Relaxed structures: K5Te3

In K5Te3, one Te atom in 12 (10-fold site) was replaced by P, As or Bi. All runs used one cell of 32 atoms, in which the atoms and the lattice relaxed.

K5Te3 (P-1), relaxed in PBE:
{"group": "P-1", "cell": {"a": 6.538, "b": 10.317, "c": 10.317, "alpha": 84.24, "beta": 71.53, "gamma": 71.53}, "sites": [["K", "2i", 0.0911, 0.6846, 0.1332], ["K", "2i", 0.2243, 0.8668, 0.6846], ["K", "2i", 0.25, 0.5, 0.5], ["K", "2i", 0.2815, 0.3065, 0.1304], ["K", "2i", 0.412, 0.8696, 0.3065], ["Te", "2i", 0.1563, 0.1893, 0.4981], ["Te", "2i", 0.2166, 0, 0], ["Te", "2i", 0.3456, 0.4981, 0.8107]]}

P substituting for Te (10-fold site) in K5Te3 (P-1), 1 in 12, spin-polarized, relaxed in PBE:
32
Lattice="6.9389 -6.8971 3.2839 -6.853 -6.8 3.3075 0.0231 0.004 -13.1749" pbc="T T T"
K -3.874 -5.585 -9.881
P 2.319 -4.908 -9.874
K -1.225 -2.92 -9.871
Te -6.801 -6.818 -8.224
K 0.022 -6.769 -8.241
Te 2.223 -8.887 -6.681
K -1.111 -10.751 -6.605
K -3.812 -7.93 -6.581
Te -2.091 -4.651 -6.6
K 4.031 -5.71 -6.531
K 1.204 -2.943 -6.457
K 0.043 -6.839 -4.962
Te -6.803 -6.812 -4.919
Te -2.133 -9.017 -3.416
K 1.293 -10.742 -3.305
K 3.976 -8.048 -3.308
K -3.876 -5.595 -3.263
Te 2.177 -4.742 -3.291
K -1.214 -2.949 -3.308
K 0.021 -6.887 -1.67
K 3.987 -5.703 -0.064
K 1.189 -2.961 -0.138
K -1.142 -10.742 0.02
K -3.866 -8.016 0.029
Te -2.063 -4.749 0.035
Te 2.174 -8.932 0.075
Te -6.842 -6.795 1.648
Te 0.107 -13.68 1.66
K 0.004 -6.862 1.706
K 1.298 -10.723 3.317
K 4.042 -8.14 3.282
Te -2.157 -8.984 3.415

As substituting for Te (10-fold site) in K5Te3 (P-1), 1 in 12, spin-polarized, relaxed in PBE:
32
Lattice="6.9085 -6.9516 3.2885 -6.8057 -6.8511 3.2829 -0.0054 -0.0161 -13.1761" pbc="T T T"
As 2.063 -4.663 -9.952
K -3.849 -5.646 -9.886
K -1.236 -2.902 -9.877
K 0.046 -6.918 -8.263
Te -2.032 -4.721 -6.666
K -1.032 -10.787 -6.608
Te 2.199 -9.003 -6.65
K -3.857 -8.027 -6.607
K 3.96 -5.755 -6.467
K 1.193 -2.942 -6.525
Te 0.081 -13.776 -4.964
K 0.045 -6.893 -4.971
Te -2.111 -9.093 -3.423
K 1.298 -10.83 -3.317
K 3.955 -8.159 -3.301
K -3.844 -5.671 -3.307
Te 2.157 -4.784 -3.283
K -1.174 -2.985 -3.308
K 0.04 -6.963 -1.676
Te 0.112 -13.788 -1.65
Te -6.793 -6.848 -1.649
K 3.934 -5.788 -0.1
K 1.174 -2.954 -0.072
K -1.122 -10.847 0
Te 2.188 -9.089 0.015
K -3.853 -8.108 0.008
Te -2.009 -4.813 0.082
Te 6.891 -6.939 1.638
K 0.054 -7.034 1.675
K 1.322 -10.864 3.296
K 3.979 -8.198 3.287
Te -2.118 -9.116 3.419

Bi substituting for Te (10-fold site) in K5Te3 (P-1), 1 in 12, spin-polarized, relaxed in PBE:
32
Lattice="6.9649 -6.979 3.2885 -6.8513 -6.862 3.2957 0.0073 -0.0158 -13.2016" pbc="T T T"
K -3.873 -5.642 -9.913
Bi 2.262 -4.684 -9.949
K -1.239 -2.899 -9.885
K -0.028 -6.977 -8.238
Te 2.237 -9.014 -6.671
K -0.918 -10.826 -6.619
K -3.841 -7.907 -6.6
Te -2.054 -4.713 -6.641
K 4.028 -5.782 -6.513
K 1.2 -2.945 -6.518
Te 0.131 -13.826 -4.973
K 0.079 -6.89 -4.975
Te -2.117 -9.111 -3.462
K 1.323 -10.859 -3.306
K 3.997 -8.175 -3.327
K -3.878 -5.67 -3.288
Te 2.189 -4.794 -3.296
K -1.204 -2.986 -3.329
Te 0.132 -13.821 -1.657
K 0.054 -6.966 -1.687
Te -6.842 -6.86 -1.651
K 3.99 -5.834 -0.102
K 1.161 -2.971 -0.11
K -1.134 -10.898 -0.016
Te 2.177 -9.11 0.019
K -3.896 -8.129 0.001
Te -2.048 -4.853 0.058
Te -6.842 -6.859 1.639
K -0.046 -7.121 1.669
K 1.352 -10.9 3.288
K 4.056 -8.243 3.29
Te -2.178 -9.168 3.474
